Crystal record: Sr2PBr (I41/amd)

This crystal was built from Sr2SbBr (I41/amd) by replacing Sb by P.

Method
We optimised the atoms and lattice with plane-wave HSE06 in our DFT code, keeping the symmetry. For comparison we relaxed it with r2SCAN (our DFT code) and the machine-learned potential PET-OMAD-S.

Computing times, on virtual CPUs of a shared AMD EPYC server
Method | k-points | One run
HSE06 (our DFT code) | 6×6×6 | 51 s on 6 CPUs
r2SCAN (our DFT code) | 6×6×6 | 52 s on 1 CPU
MS-B86bl (VASP) | 6×6×6 | not given
GLLB-SC (GPAW) | 6×6×6 | not given
DSH (our DFT code) | 3×3×3 | 55 s on 1 CPU
PET-OMAD-S | n/a | under 1 s on 1 CPU
One run is the wall time to compute the 8-atom cell from scratch, at fixed geometry with those k-points, plus any analysis of its bands, orbitals and charges, which differs between methods. One run of DSH (our DFT code) leaves out the run for its permittivity.

The formation energy's elemental references include the Br2 molecule and orthorhombic P.

Structure
The crystal is tetragonal (I41/amd). Its primitive cell in JSON:
{"lattice_angstrom": [[-3.1048, 3.1048, 6.5691], [3.1048, -3.1048, 6.5691], [3.1048, 3.1048, -6.5691]], "species": ["Br", "Br", "Sr", "Sr", "Sr", "Sr", "P", "P"], "fractional": [[0.0, 0.0, 0.0], [0.75, 0.25, 0.5], [0.7255, 0.7255, 0.0], [0.0245, 0.5245, 0.5], [0.4755, 0.9755, 0.5], [0.2745, 0.2745, 0.0], [0.25, 0.75, 0.5], [0.5, 0.5, 0.0]]}

Properties
Band gap (eV): HSE06 gives 2.00, r2SCAN gives 1.55
Formation energy (eV/atom): HSE06 gives −1.718, r2SCAN gives −1.853, PET-OMAD-S gives −1.615
Volume per atom (Å³): HSE06 gives 31.66, r2SCAN gives 31.51, PET-OMAD-S gives 30.14
Bulk modulus (GPa): PET-OMAD-S gives 32

In HSE06 the gap is indirect. GLLB-SC in the program GPAW disagrees on the band gap, giving 3.08 eV. LDA in our DFT code disagrees on the band gap, giving 0.84 eV.

Stability
At 0 K, HSE06 finds no imaginary vibration at the zone centre.